Relaxed structures: Pt4GeSi

In Pt4GeSi, every Si atom was replaced by Sn, Hf or Pb. Each began in the structure of Pt4GeSi, and the atoms and the lattice relaxed within its symmetry.

Pt4GeSi (P-6m2), unstable to distortion according to a learned potential, relaxed in r2SCAN (VASP):
{"group": "P-6m2", "cell": {"a": 4.113, "c": 6.275}, "sites": [["Ge", "1c", "1/3", "2/3", 0], ["Pt", "1a", 0, 0, 0], ["Pt", "1d", "1/3", "2/3", 0.5], ["Pt", "2i", "2/3", "1/3", 0.256], ["Si", "1b", 0, 0, 0.5]]}

Pt4GeHf (P-6m2), unstable to distortion according to a learned potential, relaxed in PBEsol (VASP):
{"group": "P-6m2", "cell": {"a": 4.489, "c": 5.505}, "sites": [["Ge", "1c", "1/3", "2/3", 0], ["Hf", "1b", 0, 0, 0.5], ["Pt", "1a", 0, 0, 0], ["Pt", "1d", "1/3", "2/3", 0.5], ["Pt", "2i", "2/3", "1/3", 0.2536]]}

Pt4GePb (P-6m2), unstable to distortion according to a learned potential, relaxed in PBEsol (VASP):
{"group": "P-6m2", "cell": {"a": 4.519, "c": 5.63}, "sites": [["Ge", "1c", "1/3", "2/3", 0], ["Pb", "1b", 0, 0, 0.5], ["Pt", "1a", 0, 0, 0], ["Pt", "1d", "1/3", "2/3", 0.5], ["Pt", "2i", "2/3", "1/3", 0.2433]]}
